Trigonal Zr3Se2Te4 from first principles

This crystal was modelled from Ti3Se2Te4 (P3m1; itself made from Ti3S4Se2 by substitution) by replacing Ti by Zr.

How was it computed?
The geometry is from PBE+D3(BJ) (VASP, 450 eV cutoff) under symmetry constraints. Single-point runs followed with r2SCAN+rVV10 (VASP).

Computing times, on virtual CPUs of a shared server
Method | k-points | One run
PBE+D3(BJ) (VASP) | 10×10×2 | 3.9 min on 1 CPU
r2SCAN+rVV10 (VASP) | 10×10×2 | 41 min on 2 CPUs
One run is the wall time to compute the 9-atom cell from scratch, at fixed geometry with those k-points, plus any analysis of its bands, orbitals and charges, which differs between methods.

The density of states is a broadened average over interpolated bands, and can be 20% or more from the value at the Fermi level itself.

Where are the atoms?
The crystal is trigonal, P3m1 (No. 156), with a = 3.824 Å, c = 19.234 Å. Its sites are Zr 1c (2/3, 1/3, 0.0104), 1c (2/3, 1/3, 0.6639), 1c (2/3, 1/3, 0.3385); Se 1b (1/3, 2/3, 0.4174), 1b (1/3, 2/3, 0.0894); Te 1a (0, 0, 0.9123), 1a (0, 0, 0.5675), 1a (0, 0, 0.2404), 1b (1/3, 2/3, 0.7601).

What does the calculation predict?
Property | Method and value
Formation energy (eV/atom) | PBE+D3(BJ) gives −1.034
Volume per atom (Å³) | PBE+D3(BJ) gives 27.06
Density of states at E_F (states/eV per atom) | PBE+D3(BJ) gives 0.29, r2SCAN+rVV10 gives 0.22

It has no band gap in PBE+D3(BJ), and the states at the Fermi level are mainly Zr d and Te p.